Relaxed structures: Mg4Zn3O7

The amount of N in Mg4Zn3O7 was varied, by putting it in place of one O atom (site 5 of 7) in cells of 42 and 14 atoms. In each cell the atoms and the lattice relaxed.

N substituting for O (site 5 of 7) in Mg4Zn3O7 (R3m), 4.76% N, spin-polarized, relaxed in r2SCAN (VASP):
42
Lattice="0.2536 -2.5746 -4.5037 0.2536 -2.5746 4.5037 -17.2154 -0.0589 0" pbc="T T T"
O -15.743 -3.401 -2.994
Zn -11.99 -3.016 -3
O -8.353 -2.564 -3.008
Mg -4.674 -2.209 -3.002
O -1.072 -1.858 -3.003
Zn -14.389 -4.136 -1.501
N -10.752 -3.709 -1.501
Zn -7.022 -3.307 -1.501
O -3.39 -2.95 -1.501
Mg 0.218 -2.6 -1.501
O -13.315 -2.27 -1.501
Mg -9.605 -1.826 -1.501
O -5.939 -1.466 -1.501
Mg -2.354 -1.117 -1.501
O -13.096 -4.896 0.034
Mg -9.372 -4.4 0.021
O -5.681 -4.042 -0.001
Mg -2.101 -3.692 0
O -15.743 -3.401 -0.008
Zn -11.99 -3.016 -0.002
O -8.353 -2.564 0.005
Mg -4.674 -2.209 0
O -1.072 -1.858 0
Zn -14.656 -1.561 0.001
O -10.889 -1.108 -0.028
Zn -7.268 -0.728 0
O -3.644 -0.377 0
Mg -0.035 -0.024 0
Zn -14.403 -4.135 1.501
O -10.635 -3.682 1.529
Zn -7.015 -3.302 1.501
O -3.39 -2.951 1.501
Mg 0.219 -2.599 1.501
O -13.35 -2.321 1.467
Mg -9.626 -1.825 1.48
O -5.935 -1.467 1.503
Mg -2.354 -1.117 1.501
O -15.739 -3.399 3.002
Zn -12.002 -2.975 3.002
O -8.37 -2.559 3.002
Mg -4.673 -2.209 3.002
O -1.075 -1.86 3.002

N substituting for O (site 5 of 7) in Mg4Zn3O7 (R3m), 4.76% N, spin-polarized, relaxed in PBEsol (VASP):
42
Lattice="0.2622 -2.5854 -4.5017 0.2622 -2.5854 4.5017 -17.2117 -0.0016 0" pbc="T T T"
O -15.713 -3.336 -2.995
Zn -11.959 -2.967 -2.976
O -8.35 -2.584 -3.004
Mg -4.676 -2.215 -3.001
O -1.058 -1.849 -3.001
Zn -14.36 -4.067 -1.501
N -10.748 -3.7 -1.501
Zn -7.018 -3.322 -1.501
O -3.383 -2.954 -1.501
Mg 0.236 -2.589 -1.501
O -13.333 -2.177 -1.501
Mg -9.621 -1.845 -1.501
O -5.942 -1.472 -1.501
Mg -2.351 -1.109 -1.501
O -13.064 -4.827 0.037
Mg -9.359 -4.429 -0.001
O -5.68 -4.057 0
Mg -2.089 -3.694 0
O -15.713 -3.336 -0.006
Zn -11.959 -2.967 -0.025
O -8.35 -2.584 0.003
Mg -4.676 -2.215 0
O -1.058 -1.849 0
Zn -14.64 -1.483 0
O -10.897 -1.103 0
Zn -7.277 -0.736 0
O -3.645 -0.369 0
Mg -0.026 -0.003 -0.001
Zn -14.377 -4.069 1.501
O -10.634 -3.688 1.501
Zn -7.014 -3.321 1.501
O -3.383 -2.955 1.5
Mg 0.236 -2.588 1.501
O -13.326 -2.242 1.463
Mg -9.621 -1.844 1.501
O -5.942 -1.472 1.501
Mg -2.351 -1.109 1.501
O -15.714 -3.326 3.001
Zn -11.963 -2.925 3.001
O -8.349 -2.589 3.001
Mg -4.676 -2.214 3.001
O -1.061 -1.849 3.001

N substituting for O (site 5 of 7) in Mg4Zn3O7 (R3m), 14.3% N, spin-polarized, relaxed in r2SCAN (VASP):
14
Lattice="0.261 -2.5759 -1.4948 -0.261 2.5759 -1.4948 17.1184 2.6021 1.4948" pbc="T T T"
O 1.195 -0.746 -1.495
Zn 4.992 -0.362 -1.495
Zn 2.297 1.1 -1.495
N 6.027 1.478 -1.495
Zn 9.833 1.864 -1.495
O 13.447 2.23 -1.495
Mg 17.069 2.597 -1.495
O 3.594 0.364 0
Mg 7.483 0.758 0
O 11.157 1.131 0
Mg 14.752 1.495 0
O 8.476 2.594 0
Mg 12.174 2.969 0
O 15.762 3.332 0

N substituting for O (site 5 of 7) in Mg4Zn3O7 (R3m), 14.3% N, spin-polarized, relaxed in PBEsol (VASP) (doubtful):
14
Lattice="0.2612 -2.5776 -1.4958 -0.2612 2.5776 -1.4958 17.1147 2.6023 1.4958" pbc="T T T"
O 1.215 -0.745 -1.496
Zn 5.025 -0.359 -1.496
Zn 2.312 1.102 -1.496
N 5.996 1.476 -1.496
Zn 9.814 1.863 -1.496
O 13.441 2.23 -1.496
Mg 17.078 2.599 -1.496
O 3.6 0.365 0
Mg 7.467 0.757 0
O 11.141 1.129 0
Mg 14.75 1.495 0
O 8.463 2.594 0
Mg 12.16 2.968 0
O 15.768 3.334 0
